Relaxed structures: Si3N4

In Si3N4, one Si atom in 12 was replaced by B, Al or Ga. All runs used one cell of 28 atoms, in which the atoms and the lattice relaxed.

B substituting for Si in Si3N4 (P63/m), 1 in 12, spin-polarized, relaxed in PBEsol (VASP):
28
Lattice="0 0 5.768 7.5787 0.0027 0 -3.787 6.5403 0" pbc="T T T"
Si 5.145 1.153 0.723
Si 2.2 1.453 0.75
N -1.036 2.173 0.718
N 3.776 2.198 0.732
Si 4.044 3.92 0.75
N 2.429 4.586 0.737
N -1.379 6.27 0.814
N 5.204 0.216 2.163
N 1.34 1.994 2.163
Si -0.25 2.714 2.163
N -0.092 4.444 2.163
N 4.908 4.441 2.163
Si 1.543 5.037 2.163
B -1.38 5.382 2.163
N -1.379 6.27 3.512
Si 5.145 1.153 3.603
Si 2.2 1.453 3.576
N -1.036 2.173 3.608
N 3.776 2.198 3.594
Si 4.044 3.92 3.576
N 2.429 4.586 3.589
N 5.179 0.202 5.047
N 1.366 1.878 5.047
Si -0.198 2.624 5.047
N 0.029 4.34 5.047
N 4.818 4.393 5.047
Si 1.618 5.025 5.047
Si -1.358 5.406 5.047
